Crystal record: Lu2Mn3NiGe4 (C222)

This crystal was derived from LuMn2Ge2 (I4/mmm) by replacing 25% of the Mn by Ni in an ordered pattern.

Method
The DFT code relaxed the cell in PBEsol, with the DFT code's soft PAW datasets, plane waves to 420 eV, Gaussian smearing of 0.1 eV. A copy was also relaxed with the machine-learned potential SevenNet-0 and r2SCAN.

Computing times, on virtual CPUs of a shared AMD EPYC server
Method | k-points | One run
PBEsol | 6×5×6 | 2.1 min on 1 CPU
r2SCAN | 6×5×6 | 2 min on 1 CPU
SevenNet-0 | n/a | under 1 s on 1 CPU
PBEsol+DMFT (w2dynamics) | 8×6×8 | not given
One run is the wall time to compute the 10-atom cell from scratch, at fixed geometry with those k-points, plus any analysis of its bands, orbitals and charges, which differs between methods. DMFT's k-points and times are for primitive cells, which can have fewer atoms, and one run covers its bands and all the iterations of its loop.

The formation energy's elemental references include antiferromagnetic fcc Mn. The density of states is a broadened average over interpolated bands, and can be 20% or more from the value at the Fermi level itself. The spins were started parallel, and another order may lie lower.

Properties
Property | Method and value
Formation energy (eV/atom) | PBEsol gives −0.502, SevenNet-0 gives −0.521
Spin moment per atom (μB) | PBEsol gives 0.50, r2SCAN gives 1.09
Volume per atom (Å³) | PBEsol gives 15.51, SevenNet-0 gives 16.22
Bulk modulus (GPa) | PBEsol gives 132, SevenNet-0 gives 111
Density of states within 0.4 eV of E_F (states/eV per atom) | PBEsol gives 0.66, r2SCAN gives 0.59
Shear modulus (GPa) | PBEsol gives 60, SevenNet-0 gives 30
Debye temperature from elasticity (K) | PBEsol gives 340, SevenNet-0 gives 244

It has no band gap in PBEsol. Dynamical mean-field theory (PBEsol+DMFT in w2dynamics; U = 6 eV and J = 0.76 eV on Mn d; U = 8.5 eV and J = 0.93 eV on Ni d; no 4f states) describes the paramagnet at 600 K. Such results depend on U and J. The paramagnet is a bad metal, in which d electrons of Mn scatter too strongly to form quasiparticles, so it has no mass enhancement. It has unscreened d moments of up to 2.3 μB.

Stability
At 0 K, PBEsol finds no imaginary vibration at the zone centre. Its PBEsol energy of mixing from LuMn2Ge2 and LuNi2Ge2 in the I4/mmm structure is +26 meV/atom.

Structure
{"space_group": "C222 (No. 21)", "abc_angstrom": [5.478, 10.333, 5.48], "angles": [90, 90, 90], "sites": [["Ni", "2b", 0, 0.5, 0], ["Mn", "2d", 0, 0, 0.5], ["Mn", "2a", 0, 0, 0], ["Mn", "2c", 0, 0.5, 0.5], ["Ge", "8l", 0.2475, 0.1298, 0.2495], ["Lu", "4k", 0.25, 0.25, 0.7492]]}